Relaxed structures: GaAl5Sb3As3

A uniaxial stress strained GaAl5Sb3As3 along [001]. Positive strain is tensile. Indices refer to the conventional cell of the ordered crystal (Pm). The atoms and the rest of the lattice relaxed, so that the only stress is the imposed one.

GaAl5Sb3As3 (Pm), +0.5% uniaxial strain along [001], relaxed in PBEsol (VASP):
{"group": "Pm", "cell": {"a": 7.241, "b": 4.185, "c": 10.301, "beta": 90.03}, "sites": [["Al", "1a", 0.3201, 0, 0.34], ["Al", "1a", 0.6529, 0, 0.6728], ["Al", "1b", 0.1786, 0.5, 0.6606], ["Al", "1b", 0.513, 0.5, 0.9931], ["Al", "1b", 0.8465, 0.5, 0.3259], ["As", "1b", 0.1663, 0.5, 0.4174], ["As", "1b", 0.4993, 0.5, 0.7502], ["As", "1b", 0.834, 0.5, 0.083], ["Ga", "1a", 0.9897, 0, 0.0052], ["Sb", "1a", 0.3334, 0, 0.0841], ["Sb", "1a", 0.6672, 0, 0.4166], ["Sb", "1a", 0.999, 0, 0.7509]]}

GaAl5Sb3As3 (Pm), +1% uniaxial strain along [001], relaxed in PBEsol (VASP):
{"group": "Pm", "cell": {"a": 7.233, "b": 4.18, "c": 10.352, "beta": 90.03}, "sites": [["Al", "1a", 0.3202, 0, 0.3398], ["Al", "1a", 0.6531, 0, 0.6726], ["Al", "1b", 0.1784, 0.5, 0.6603], ["Al", "1b", 0.5129, 0.5, 0.9927], ["Al", "1b", 0.8463, 0.5, 0.3255], ["As", "1b", 0.1661, 0.5, 0.4175], ["As", "1b", 0.4991, 0.5, 0.7503], ["As", "1b", 0.8338, 0.5, 0.0831], ["Ga", "1a", 0.9899, 0, 0.0051], ["Sb", "1a", 0.3336, 0, 0.0845], ["Sb", "1a", 0.6673, 0, 0.4171], ["Sb", "1a", 0.9992, 0, 0.7514]]}

GaAl5Sb3As3 (Pm), +1.5% uniaxial strain along [001], relaxed in PBEsol (VASP):
{"group": "Pm", "cell": {"a": 7.226, "b": 4.176, "c": 10.403, "beta": 90.03}, "sites": [["Al", "1a", 0.3203, 0, 0.3396], ["Al", "1a", 0.6533, 0, 0.6725], ["Al", "1b", 0.1783, 0.5, 0.6599], ["Al", "1b", 0.5127, 0.5, 0.9923], ["Al", "1b", 0.8461, 0.5, 0.3251], ["As", "1b", 0.166, 0.5, 0.4176], ["As", "1b", 0.499, 0.5, 0.7504], ["As", "1b", 0.8337, 0.5, 0.0833], ["Ga", "1a", 0.99, 0, 0.005], ["Sb", "1a", 0.3338, 0, 0.0849], ["Sb", "1a", 0.6674, 0, 0.4175], ["Sb", "1a", 0.9993, 0, 0.7519]]}

GaAl5Sb3As3 (Pm), +1.5% uniaxial strain along [001], other dimensions held, relaxed in PBEsol (VASP):
{"group": "Pm", "cell": {"a": 7.25, "b": 4.189, "c": 10.403, "beta": 90.02}, "sites": [["Al", "1a", 0.3203, 0, 0.3397], ["Al", "1a", 0.6533, 0, 0.6725], ["Al", "1b", 0.1784, 0.5, 0.6601], ["Al", "1b", 0.5127, 0.5, 0.9926], ["Al", "1b", 0.8462, 0.5, 0.3254], ["As", "1b", 0.1661, 0.5, 0.4176], ["As", "1b", 0.4991, 0.5, 0.7504], ["As", "1b", 0.8337, 0.5, 0.0832], ["Ga", "1a", 0.99, 0, 0.005], ["Sb", "1a", 0.3337, 0, 0.0847], ["Sb", "1a", 0.6673, 0, 0.4173], ["Sb", "1a", 0.9993, 0, 0.7516]]}
